Relaxed structures: V8O19Br

A second Br atom was put on O sites at different distances from the first, in Br-doped V2O5. All runs used one cell of 28 atoms, in which the atoms and the lattice relaxed.

V8O19Br (Cm), spin-polarized, relaxed in PBEsol:
{"group": "Cm", "cell": {"a": 10.644, "b": 7.116, "c": 11.261, "beta": 91.8}, "sites": [["Br", "2a", 0.24, 0.5, 0.115], ["O", "2a", 0.0055, 0.5, 0.6801], ["O", "2a", 0.0058, 0, 0.3158], ["O", "2a", 0.0096, 0, 0.6826], ["O", "2a", 0.2831, 0, 0.1434], ["O", "2a", 0.2982, 0, 0.8397], ["O", "2a", 0.308, 0.5, 0.8479], ["O", "2a", 0.482, 0, 0.0033], ["O", "2a", 0.4928, 0, 0.3212], ["O", "2a", 0.4984, 0.5, 0.0075], ["O", "4b", 0.0022, 0.2513, 0.8234], ["O", "4b", 0.1929, 0.2606, 0.3572], ["O", "4b", 0.2021, 0.2551, 0.6499], ["O", "4b", 0.4793, 0.2519, 0.1832], ["O", "4b", 0.4996, 0.2549, 0.5023], ["V", "2a", 0.4311, 0, 0.1516], ["V", "2a", 0.4459, 0, 0.8477], ["V", "2a", 0.4488, 0.5, 0.1489], ["V", "2a", 0.4553, 0.5, 0.8464], ["V", "4b", 0.0452, 0.253, 0.354], ["V", "4b", 0.055, 0.2518, 0.6544]]}

V4O9Br (Cm), close pair, spin-polarized, relaxed in PBEsol:
{"group": "Cm", "cell": {"a": 14.335, "b": 7.164, "c": 11.419, "beta": 94.47}, "sites": [["Br", "2a", 0.2009, 0, 0.1763], ["Br", "2a", 0.4265, 0, 0.9958], ["O", "2a", 0.003, 0, 0.6802], ["O", "2a", 0.0105, 0.5, 0.6712], ["O", "2a", 0.0164, 0, 0.0079], ["O", "2a", 0.0177, 0.5, 0.3304], ["O", "2a", 0.1421, 0.5, 0.8785], ["O", "2a", 0.1467, 0.5, 0.1419], ["O", "2a", 0.152, 0, 0.8602], ["O", "2a", 0.4988, 0.5, 0.3157], ["O", "4b", 0.0041, 0.2494, 0.819], ["O", "4b", 0.006, 0.2391, 0.5002], ["O", "4b", 0.0134, 0.2457, 0.1849], ["O", "4b", 0.3584, 0.2465, 0.6297], ["O", "4b", 0.3615, 0.2318, 0.3378], ["V", "2a", 0.0359, 0.5, 0.835], ["V", "2a", 0.0413, 0.5, 0.1688], ["V", "2a", 0.0424, 0, 0.8504], ["V", "2a", 0.0434, 0, 0.1571], ["V", "4b", 0.4679, 0.253, 0.645], ["V", "4b", 0.4711, 0.248, 0.3487]]}

V4O9Br (Cm), middle pair, spin-polarized, relaxed in PBEsol:
{"group": "Cm", "cell": {"a": 11.415, "b": 7.183, "c": 11.227, "beta": 92.13}, "sites": [["Br", "2a", 0.2505, 0.5, 0.1064], ["Br", "2a", 0.3782, 0, 0.3771], ["O", "2a", 0.0069, 0, 0.0145], ["O", "2a", 0.0187, 0.5, 0.6761], ["O", "2a", 0.0247, 0, 0.3056], ["O", "2a", 0.0382, 0, 0.694], ["O", "2a", 0.2809, 0, 0.1001], ["O", "2a", 0.3249, 0, 0.8299], ["O", "2a", 0.3382, 0.5, 0.8378], ["O", "2a", 0.4878, 0, 0.0032], ["O", "4b", 0.0127, 0.2169, 0.5093], ["O", "4b", 0.0169, 0.2535, 0.8276], ["O", "4b", 0.1598, 0.3119, 0.3439], ["O", "4b", 0.2067, 0.266, 0.6508], ["O", "4b", 0.4582, 0.2395, 0.1914], ["V", "2a", 0.4149, 0, 0.1374], ["V", "2a", 0.4472, 0.5, 0.1483], ["V", "2a", 0.4621, 0, 0.8438], ["V", "2a", 0.4753, 0.5, 0.8478], ["V", "4b", 0.0301, 0.2438, 0.3565], ["V", "4b", 0.07, 0.2528, 0.6596]]}

V4O9Br (P1), far pair, spin-polarized, relaxed in PBEsol:
28
Lattice="-0.1625 6.0885 3.694 0.1582 -5.9813 3.5368 11.1398 -0.4179 -0.0072" pbc="T T T"
O 5.552 -0.076 1.709
O 1.974 -0.417 1.753
V 3.811 0.335 1.793
V 7.135 0.657 1.752
Br 9.881 1.029 1.762
O 3.735 1.902 1.844
O 6.867 2.204 1.766
O 9.229 -2.219 3.301
O 7.678 0.102 3.449
O 1.513 -2.464 3.502
O 3.613 -0.277 3.548
O 7.86 -5.866 3.585
V 1.715 -0.905 3.579
V 9.48 -0.706 3.627
V 1.56 5.248 3.649
V 9.316 5.429 3.626
O 0.118 -0.167 3.767
Br 1.215 3.019 3.843
O 9.123 3.945 4.09
V 3.92 0.282 5.335
O 3.827 1.847 5.261
O 7.223 2.049 5.306
O 2.157 -0.598 5.399
O 9.121 -0.358 5.376
O 5.659 -0.124 5.405
V 7.31 0.488 5.358
O 0.183 -0.048 6.989
O 3.499 -0.048 7.2
